Crystal record: ScTiCu4Al2 (P4/mmm)

The starting structure is a calculated one from the Open Quantum Materials Database.

Structure relaxed by r2SCAN in a DFT program. Relaxed separately: the hybrid HSE06, PBEsol and the machine-learned potential PET-OMat-S.

Computing times, on virtual CPUs of a shared Intel Xeon server
Method | k-points | One run
r2SCAN | 9×9×6 | 1.8 min on 1 CPU
PBEsol | 9×9×6 | 69 s on 1 CPU
r2SCAN+rVV10 | 9×9×6 | 63 s on 1 CPU
HSE06 | 7×7×5 | 1.7 min on 4 CPUs
PET-OMat-S | n/a | under 1 s on 1 CPU
PBEsol+DMFT (w2dynamics) | 8×8×6 | not given
One run is the wall time to compute the 8-atom cell from scratch, at fixed geometry with those k-points, plus any analysis of its bands, orbitals and charges, which differs between methods. DMFT's k-points and times are for primitive cells, which can have fewer atoms, and one run covers its bands and all the iterations of its loop.

The resistivity is only the part that phonons cause in a perfect, ordered crystal, by the Boltzmann equation with harmonic phonons and no thermal expansion. In tests, half of 74 compounds measured 1.1 to 2 times r2SCAN's value, or 1.2 to 2.1 times PBEsol's, in part from their defects. A quarter measured more, carbides often several times as much, and a few about a third less than was computed. The mean over directions is the inverse of the mean conductivity, and is near a polycrystal's value. HSE06 tends to make a metal's bands too wide and its moments too large, so a GGA is often nearer to measurement. The density of states is a broadened average over interpolated bands, and can be 20% or more from the value at the Fermi level itself.

Property | r2SCAN | HSE06 | PBEsol | PET-OMat-S
Formation energy (eV/atom) | −0.405 | −0.387 | −0.389 | −0.369
Volume per atom (Å³) | 13.95 | 14.20 | 13.76 | 14.24
Resistivity from phonons at 300 K (mean over directions), in μΩ cm | 12.9 | n/a | 13.7 | n/a
Bulk modulus (GPa) | n/a | n/a | 133 | 119
Density of states at E_F (states/eV per atom) | 0.28 | 0.22 | 0.30 | n/a
Shear modulus (GPa) | n/a | n/a | 67 | 53
Debye temperature from elasticity (K) | n/a | n/a | 461 | 414
Highest phonon at Γ (cm⁻¹) | n/a | n/a | 325 | 311

It has no band gap in r2SCAN. It has none in HSE06 either. Dynamical mean-field theory (PBEsol+DMFT in w2dynamics; U = 3.7 eV and J = 0.57 eV on Ti d) describes the paramagnet at 600 K. Such results depend on U and J. The paramagnet is a Fermi liquid. It has a mass enhancement of 1.1 and no large unscreened d moment.

At 0 K, r2SCAN finds no imaginary vibration in a supercell of 144 atoms.

Tetragonal, P4/mmm (No. 123), with a = 4.295 Å, c = 6.052 Å
Al 1b (0, 0, 1/2), 1c (1/2, 1/2, 0)
Sc 1a (0, 0, 0)
Ti 1d (1/2, 1/2, 1/2)
Cu 4i (0, 1/2, 0.262)